Relaxed structures: AlTaN2O

Films of AlTaN2O with (010) faces were cut to different thicknesses. Each has the bulk's composition, and bare surfaces. Indices refer to the conventional cell of the ordered crystal (Cc). The in-plane lattice was held at the bulk's, and all atoms relaxed.

The (010) surface of AlTaN2O (Cc), 6.1 Å film, relaxed in PBE:
20
Lattice="5.4539 0.0008 0 -0.1727 9.9529 0 0 0 17.6994" pbc="T T F"
N 3.241 2.374 6.533
Ta 1.276 8.071 6.545
O 1.062 9.951 6.607
N 3.027 7.723 6.74
Al 1.711 1.618 7.006
O 3.994 5.086 7.743
Ta 4.144 3.222 7.903
Al 4.038 6.839 8.035
N 0.448 7.273 8.037
N 0.572 2.588 8.078
N 3.299 2.589 9.621
Al 1.311 6.839 9.664
N 3.175 7.274 9.662
Ta 1.417 3.221 9.796
O 1.267 5.086 9.956
Al 4.438 1.618 10.694
N 0.3 7.722 10.96
O 3.789 9.951 11.092
N 0.514 2.374 11.166
Ta 4.003 8.071 11.155

The (010) surface of AlTaN2O (Cc), 9.2 Å film, relaxed in PBE:
30
Lattice="5.4539 0.0008 0 -0.1727 9.9529 0 0 0 20.7517" pbc="T T F"
Ta 1.24 8.059 6.546
N 3.278 2.325 6.566
O 1.055 9.94 6.581
N 2.993 7.691 6.687
Al 1.729 1.592 7.001
O 4.042 5.079 7.618
Ta 4.17 3.228 7.903
Al 4.025 6.821 7.979
N 0.61 2.589 8.066
N 0.434 7.31 8.084
N 3.311 2.75 9.649
N 3.176 7.21 9.596
Al 1.351 6.79 9.662
Ta 1.413 3.202 9.772
O 1.123 5.042 9.922
O 3.936 0.066 10.83
Ta 4.054 8.179 10.979
Al 4.164 1.814 11.089
N 0.497 7.726 11.103
N 0.535 2.233 11.156
N 3.247 2.334 12.668
N 3.25 7.566 12.685
Al 1.385 1.844 12.773
Ta 1.357 8.204 12.849
O 1.401 0.102 13.133
Al 4.37 6.569 13.75
N 0.352 2.714 14.064
Ta 4.053 3.082 14.206
O 3.869 4.964 14.171
N 0.464 7.301 14.185

The (010) surface of AlTaN2O (Cc), 12.2 Å film, relaxed in PBE:
40
Lattice="5.4539 0.0008 0 -0.1727 9.9529 0 0 0 23.8039" pbc="T T F"
N 3.271 2.33 6.551
Ta 1.242 8.058 6.552
O 1.057 9.938 6.587
N 2.995 7.693 6.701
Al 1.732 1.589 7.01
O 4.052 5.079 7.605
Ta 4.17 3.227 7.887
Al 4.029 6.815 7.984
N 0.605 2.572 8.083
N 0.434 7.31 8.09
N 3.303 2.744 9.62
N 3.18 7.182 9.61
Al 1.355 6.777 9.659
Ta 1.411 3.196 9.783
O 1.122 5.032 9.904
O 3.981 0.054 10.712
Al 4.168 1.794 11.042
Ta 4.058 8.177 10.972
N 0.509 7.708 11.103
N 0.525 2.26 11.198
N 3.252 2.26 12.606
N 3.236 7.708 12.701
Al 1.441 1.794 12.762
Ta 1.331 8.177 12.832
O 1.254 0.054 13.092
O 3.849 5.033 13.9
Ta 4.138 3.196 14.02
Al 4.082 6.778 14.145
N 0.576 2.744 14.184
N 0.453 7.181 14.194
N 3.332 2.572 15.721
N 3.161 7.311 15.714
Al 1.302 6.815 15.82
Ta 1.443 3.226 15.917
O 1.325 5.079 16.199
Al 4.459 1.59 16.794
N 0.268 7.693 17.103
O 3.784 9.938 17.217
N 0.544 2.329 17.253
Ta 3.969 8.058 17.252
